Crystal record: KCo4BiO7 (Cmc21)

The starting structure is that of KZn4SbO7 (P63mc), with Zn replaced by Co, and Sb replaced by Bi.

Method
VASP relaxed the atoms and the lattice in PBE+U, with PBE PAW potentials (O, K_sv, Co, Bi), a 520 eV cutoff, Gaussian smearing of 0.05 eV, U = 3.32 eV on Co d and 4×4×2 k-points along the computed cell's own vectors. r2SCAN was run once at that geometry, with no U, from the same starting spins. The spins are collinear and spin–orbit coupling is left out, so no moment has an orbital part. An atom's moment is the part within a sphere round it, so the atoms' moments needn't add up to the cell's. In a test, such moments on V to Ni lay typically 0.2 to 0.4 μB from measured ordered moments. In a test, a search of spin orders like the one below ended with antiparallel spins for three in four known antiferromagnets, and with parallel ones for seven in eight ferromagnets.

Computing times, on virtual CPUs of a shared Intel Xeon server
Method | k-points | Work | Runs | Total CPU time
PBE+U (VASP) | 4×4×2 | 1 cell of 26 atoms, relaxed | 14 | 9.5 h
r2SCAN (VASP) | 4×4×2 | 1 cell of 26 atoms, fixed geometry | 1 | 75 min
A total includes any relaxation, mostly from another method's geometry, and further runs for band edges, spin states, other properties or references, whose cells and meshes can differ.

The relaxed crystal lies within 0.1 Å of the higher symmetry P63mc. In a test of crystals so near a higher symmetry, about one in twenty had stopped over 1 meV per atom short of its minimum. In a metal, r2SCAN tends to overstate moments. The PBE+U formation energy is against the pure elements, each relaxed by the same method but with no U on Co. It includes the fitted corrections of Wang et al. (2021) that the Materials Project uses: −0.687 eV for each O and −1.638 eV for each Co. In a test on known compounds, such values lay typically 0.05 eV per atom from measured enthalpies, and over 0.18 in one case of ten. It doesn't show whether the crystal is stable against other compounds.

Structure
The crystal is orthorhombic (Cmc21). Its 26-atom cell in fractional coordinates:
a, b, c = 6.339, 6.339, 10.337 Å; α, β, γ = 90°, 90°, 120.02°
O 0.0018 0.9982 0.5641
O 0.9982 0.0018 0.0641
O 0.3311 0.1651 0.8198
O 0.8349 0.6689 0.8198
O 0.8332 0.1668 0.818
O 0.6689 0.8349 0.3198
O 0.1651 0.3311 0.3198
O 0.1668 0.8332 0.318
O 0.9976 0.4989 0.5696
O 0.5011 0.0024 0.5696
O 0.5 0.5 0.5712
O 0.0024 0.5011 0.0696
O 0.4989 0.9976 0.0696
O 0.5 0.5 0.0712
K 0.6658 0.3342 0.3205
K 0.3342 0.6658 0.8205
Co 0.0002 0.9998 0.7558
Co 0.9998 0.0002 0.2558
Co 0.1718 0.8282 0.5053
Co 0.659 0.8315 0.5061
Co 0.1685 0.341 0.5061
Co 0.8282 0.1718 0.0053
Co 0.341 0.1685 0.0061
Co 0.8315 0.659 0.0061
Bi 0.6656 0.3344 0.6946
Bi 0.3344 0.6656 0.1946

Spin moments in μB, in the same order of atoms:
PBE+U: 0.02 0.02 0.00 0.00 0.13 0.00 0.00 0.13 0.00 0.00 −0.10 0.00 0.00 −0.10 0.00 0.00 2.64 2.64 2.62 −2.60 −2.60 2.62 −2.60 −2.60 0.00 0.00
r2SCAN: 0.01 0.01 0.00 0.00 0.20 0.00 0.00 0.20 0.00 0.00 −0.19 0.00 0.00 −0.19 0.00 0.00 2.62 2.62 2.60 −2.59 −2.59 2.60 −2.59 −2.59 0.00 0.00

Results
Net spin moment of the 26-atom cell: PBE+U gives 0.24 μB, r2SCAN gives 0.09 μB
Formation energy: PBE+U gives −1.457 eV/atom
Volume: PBE+U gives 13.83 Å³ per atom

In PBE+U the state given has antiparallel spins that don't cancel, and no gap or one of under 0.1 eV. Its spins started with sizes of 4 μB on Co. The crystal was first relaxed from a start with parallel spins, and two other patterns of signs were then tried at that geometry. The lower lay 58 meV per atom of Co below the first state, so it was relaxed in its turn and is the one given. The first had parallel spins, with a net moment of 23.85 μB for this cell. An order that wasn't tried may lie lower. The relaxation kept the symmetry of the atoms and their starting spins. Any distortions of under 0.02 Å were then averaged out. The crystal started in the space group P63mc and ended in Cmc21. That change may belong to this one state at 0 K, and need not be seen in a sample.